Relaxed structures: HfWSi

Superlattices of HfWSi and HfTaSi were built with (100) interfaces. Each has n planes of W and then n of Ta, and n was varied. Each stands free: its atoms and lattice relaxed, so the two kinds of layer share one in-plane lattice. The two pure crystals are given unstrained, in the same structure.

HfWSi (Pnma), relaxed in r2SCAN (VASP):
{"group": "Pnma", "cell": {"a": 6.908, "b": 3.5, "c": 8.151}, "sites": [["Hf", "4c", 0.041, 0.25, 0.8333], ["Si", "4c", 0.2432, 0.75, 0.64], ["W", "4c", 0.1332, 0.25, 0.4392]]}

HfWSi (Pnma), relaxed in PBEsol (GPAW):
{"group": "Pnma", "cell": {"a": 6.897, "b": 3.48, "c": 8.134}, "sites": [["Hf", "4c", 0.0413, 0.25, 0.8337], ["Si", "4c", 0.2436, 0.75, 0.6402], ["W", "4c", 0.1324, 0.25, 0.4389]]}

HfWSi (Pnma), relaxed in SG4 (VASP):
{"group": "Pnma", "cell": {"a": 6.89, "b": 3.476, "c": 8.131}, "sites": [["Hf", "4c", 0.041, 0.25, 0.8335], ["Si", "4c", 0.2433, 0.75, 0.6402], ["W", "4c", 0.1329, 0.25, 0.4387]]}

HfWSi (Pnma), relaxed in AM05 (VASP):
{"group": "Pnma", "cell": {"a": 6.88, "b": 3.458, "c": 8.111}, "sites": [["Hf", "4c", 0.0418, 0.25, 0.8337], ["Si", "4c", 0.244, 0.75, 0.6402], ["W", "4c", 0.1317, 0.25, 0.4388]]}

HfWSi (Pnma), relaxed in r2SCAN+rVV10 (VASP):
{"group": "Pnma", "cell": {"a": 6.895, "b": 3.485, "c": 8.133}, "sites": [["Hf", "4c", 0.0416, 0.25, 0.8334], ["Si", "4c", 0.2439, 0.75, 0.64], ["W", "4c", 0.1323, 0.25, 0.4393]]}

Hf2TaWSi2 (Pmn21), 2 + 2 superlattice, relaxed in PBEsol (GPAW):
{"group": "Pmn2_1", "cell": {"a": 3.518, "b": 6.908, "c": 8.269}, "sites": [["Hf", "2a", 0, 0.2937, 0.665], ["Hf", "2a", 0, 0.7899, 0.8325], ["Si", "2a", 0, 0.0072, 0.1421], ["Si", "2a", 0, 0.5049, 0.3601], ["Ta", "2a", 0, 0.8791, 0.4396], ["W", "2a", 0, 0.3865, 0.0607]]}

Hf2TaWSi2 (Pmn21), 2 + 2 superlattice, relaxed in SG4 (VASP):
{"group": "Pmn2_1", "cell": {"a": 3.514, "b": 6.901, "c": 8.265}, "sites": [["Hf", "2a", 0, 0.2934, 0.6651], ["Hf", "2a", 0, 0.7895, 0.8323], ["Si", "2a", 0, 0.0074, 0.1422], ["Si", "2a", 0, 0.5052, 0.3601], ["Ta", "2a", 0, 0.8795, 0.4395], ["W", "2a", 0, 0.3868, 0.0608]]}

Hf2TaWSi2 (Pmn21), 2 + 2 superlattice, relaxed in AM05 (VASP):
{"group": "Pmn2_1", "cell": {"a": 3.502, "b": 6.89, "c": 8.248}, "sites": [["Hf", "2a", 0, 0.2941, 0.665], ["Hf", "2a", 0, 0.7899, 0.8323], ["Si", "2a", 0, 0.007, 0.1421], ["Si", "2a", 0, 0.5047, 0.3602], ["Ta", "2a", 0, 0.8788, 0.4394], ["W", "2a", 0, 0.3863, 0.0609]]}

Hf2TaWSi2 (Pmn21), 2 + 2 superlattice, relaxed in r2SCAN+rVV10 (VASP):
{"group": "Pmn2_1", "cell": {"a": 3.524, "b": 6.913, "c": 8.282}, "sites": [["Hf", "2a", 0, 0.2937, 0.6648], ["Hf", "2a", 0, 0.7896, 0.8322], ["Si", "2a", 0, 0.0074, 0.1423], ["Si", "2a", 0, 0.5051, 0.3603], ["Ta", "2a", 0, 0.8792, 0.44], ["W", "2a", 0, 0.387, 0.0604]]}

Hf2TaWSi2 (P21/m), 4 + 4 superlattice, relaxed in PBEsol (GPAW):
{"group": "P2_1/m", "cell": {"a": 8.268, "b": 3.519, "c": 13.817, "beta": 90.08}, "sites": [["Hf", "2e", 0.1659, 0.25, 0.4796], ["Hf", "2e", 0.1668, 0.25, 0.9789], ["Hf", "2e", 0.3322, 0.25, 0.7308], ["Hf", "2e", 0.3348, 0.25, 0.2274], ["Si", "2e", 0.1407, 0.75, 0.1266], ["Si", "2e", 0.1409, 0.75, 0.6295], ["Si", "2e", 0.3577, 0.75, 0.3774], ["Si", "2e", 0.361, 0.75, 0.8789], ["Ta", "2e", 0.0604, 0.75, 0.313], ["Ta", "2e", 0.4379, 0.75, 0.5676], ["W", "2e", 0.061, 0.75, 0.8197], ["W", "2e", 0.4401, 0.75, 0.0654]]}

HfTaSi (Pnma), relaxed in r2SCAN (VASP):
{"group": "Pnma", "cell": {"a": 6.949, "b": 3.596, "c": 8.396}, "sites": [["Hf", "4c", 0.0416, 0.25, 0.8332], ["Si", "4c", 0.245, 0.75, 0.6406], ["Ta", "4c", 0.1334, 0.25, 0.4393]]}

HfTaSi (Pnma), relaxed in SG4 (VASP):
{"group": "Pnma", "cell": {"a": 6.925, "b": 3.571, "c": 8.365}, "sites": [["Hf", "4c", 0.0423, 0.25, 0.8332], ["Si", "4c", 0.2455, 0.75, 0.6404], ["Ta", "4c", 0.1333, 0.25, 0.4386]]}

HfTaSi (Pnma), relaxed in AM05 (VASP):
{"group": "Pnma", "cell": {"a": 6.914, "b": 3.56, "c": 8.353}, "sites": [["Hf", "4c", 0.0427, 0.25, 0.8332], ["Si", "4c", 0.2459, 0.75, 0.6402], ["Ta", "4c", 0.133, 0.25, 0.4384]]}

HfTaSi (Pnma), relaxed in r2SCAN+rVV10 (VASP):
{"group": "Pnma", "cell": {"a": 6.941, "b": 3.588, "c": 8.386}, "sites": [["Hf", "4c", 0.0417, 0.25, 0.8333], ["Si", "4c", 0.2452, 0.75, 0.6406], ["Ta", "4c", 0.1334, 0.25, 0.4391]]}
